Computed properties of TaWMoP3 (Cm)

The starting structure is that of MoP (P-6m2), with 1/3 of the Mo replaced by W and 1/3 of the Mo replaced by Ta in one ordered arrangement.

VASP relaxed the cell in PBE, with PBE PAW potentials (P, Mo_sv, Ta_pv, W_sv), a 450 eV cutoff, Gaussian smearing of 0.1 eV. A copy was also relaxed with the machine-learned potential PET-MAD-S 1.6.

Computing times, on virtual CPUs of a shared server
Method | k-points | One run
PBE (VASP) | 13×13×6 | 3.4 min on 2 CPUs
PET-MAD-S 1.6 | n/a | under 1 s on 1 CPU
One run is the wall time to compute the 6-atom cell from scratch, at fixed geometry with those k-points, plus any analysis of its bands, orbitals and charges, which differs between methods.

The density of states is a broadened average over interpolated bands, and can be 20% or more from the value at the Fermi level itself. The formation energy's elemental references include orthorhombic P.

data_TaWMoP3
_symmetry_space_group_name_H-M 'Cm'
_symmetry_Int_Tables_number 8
_cell_length_a 8.621
_cell_length_b 3.267
_cell_length_c 6.533
_cell_angle_alpha 90
_cell_angle_beta 101.44
_cell_angle_gamma 90
loop_
_atom_site_label
_atom_site_fract_x
_atom_site_fract_y
_atom_site_fract_z
P1 0.942 0 0.6097
P2 0.6107 0 0.2748
P3 0.2805 0 0.949
Mo1 0.0012 0 0
Ta1 0.6668 0 0.6665
W1 0.3321 0 0.3333

At 0 K, PET-MAD-S 1.6 finds no imaginary vibration in a supercell of 48 atoms.

Property | Method and value
Formation energy (eV/atom) | PBE gives −0.662, PET-MAD-S 1.6 gives −0.682
Volume per atom (Å³) | PBE gives 15.03, PET-MAD-S 1.6 gives 14.88
Bulk modulus (GPa) | PET-MAD-S 1.6 gives 202
Density of states at E_F (states/eV per atom) | PBE gives 0.50

It has no band gap in PBE, and the states at the Fermi level are mainly Mo d, W d and Ta d.